Trigonal MnFeCu4In2 from first principles

MnFeCu4In2 was modelled from CrFeCu4In2 (R-3m; itself made from MnCu2In by substitution) by replacing Cr by Mn.

The geometry is from PBEsol (GPAW, 550 eV cutoff) under symmetry constraints. Values from the machine-learned potential PET-OMat-S follow a separate relaxation.

Computing times, on virtual CPUs of a shared server
Method | k-points | One run
PBEsol (GPAW) | 10×10×10 | 9.6 min on 8 CPUs
PET-OMat-S | n/a | under 1 s on 1 CPU
One run is the wall time to compute the 8-atom cell from scratch, at fixed geometry with those k-points, plus any analysis of its bands, orbitals and charges, which differs between methods.

The density of states is a broadened average over interpolated bands, and can be 20% or more from the value at the Fermi level itself. The formation energy's elemental references include antiferromagnetic fcc Mn. The spins were started parallel, and another order may lie lower.

The crystal is trigonal (R-3m). Its primitive cell in POSCAR format:
MnFeCu4In2
1.0
-4.291 0 0
2.1455 -3.7161 0
2.1455 1.2387 7.007
Mn Fe Cu In
1 1 4 2
Direct
0 0 0
0 0.5 0.5
0.7515 0.3757 0.1272
0.2485 0.6243 0.8728
0.7479 0.8739 0.6218
0.2521 0.1261 0.3782
0.5003 0.2501 0.7504
0.4997 0.7499 0.2496

Property | PBEsol | PET-OMat-S
Formation energy (eV/atom) | 0.129 | 0.126
Spin moment per atom (μB) | 0.82 | n/a
Volume per atom (Å³) | 13.97 | 14.62
Bulk modulus (GPa) | n/a | 108
Density of states at E_F (states/eV per atom) | 0.60 | n/a

It has no band gap in PBEsol.

At 0 K, PET-OMat-S finds no imaginary vibration in a supercell of 32 atoms. In PBEsol it is unstable against its elements.